Relaxed structures: OsRh3B8

Biaxial strain was applied to OsRh3B8 in the (001) plane. Positive strain is tensile. Indices refer to the conventional cell of the ordered crystal (Amm2). The atoms and the rest of the lattice relaxed, so that the only stress is the imposed one.

OsRh3B8 (Amm2), -0.8% biaxial strain in the (001) plane, relaxed in LDA:
{"group": "Amm2", "cell": {"a": 4.575, "b": 5.747, "c": 8.007}, "sites": [["B", "4c", 0.1914, 0, 0.3188], ["B", "4c", 0.1951, 0, 0.8211], ["B", "8f", 0.3071, 0.2488, 0.1799], ["Os", "2a", 0, 0, 0.0762], ["Rh", "2a", 0, 0, 0.5781], ["Rh", "4e", 0.5, 0.2495, 0.4231]]}

OsRh3B8 (Amm2), -1.6% biaxial strain in the (001) plane, relaxed in LDA:
{"group": "Amm2", "cell": {"a": 4.538, "b": 5.701, "c": 8.04}, "sites": [["B", "4c", 0.1911, 0, 0.3184], ["B", "4c", 0.1949, 0, 0.821], ["B", "8f", 0.3075, 0.249, 0.1802], ["Os", "2a", 0, 0, 0.076], ["Rh", "2a", 0, 0, 0.578], ["Rh", "4e", 0.5, 0.2495, 0.4232]]}

OsRh3B8 (Amm2), -2.4% biaxial strain in the (001) plane, relaxed in LDA:
{"group": "Amm2", "cell": {"a": 4.501, "b": 5.655, "c": 8.074}, "sites": [["B", "4c", 0.1908, 0, 0.318], ["B", "4c", 0.1947, 0, 0.8208], ["B", "8f", 0.3079, 0.2492, 0.1805], ["Os", "2a", 0, 0, 0.0758], ["Rh", "2a", 0, 0, 0.5779], ["Rh", "4e", 0.5, 0.2494, 0.4234]]}

OsRh3B8 (Amm2), -2.4% biaxial strain in the (001) plane, other dimensions held, relaxed in LDA:
{"group": "Amm2", "cell": {"a": 4.501, "b": 5.655, "c": 7.975}, "sites": [["B", "4c", 0.1914, 0, 0.3183], ["B", "4c", 0.1951, 0, 0.8204], ["B", "8f", 0.3074, 0.2493, 0.1805], ["Os", "2a", 0, 0, 0.0752], ["Rh", "2a", 0, 0, 0.577], ["Rh", "4e", 0.5, 0.2495, 0.4242]]}
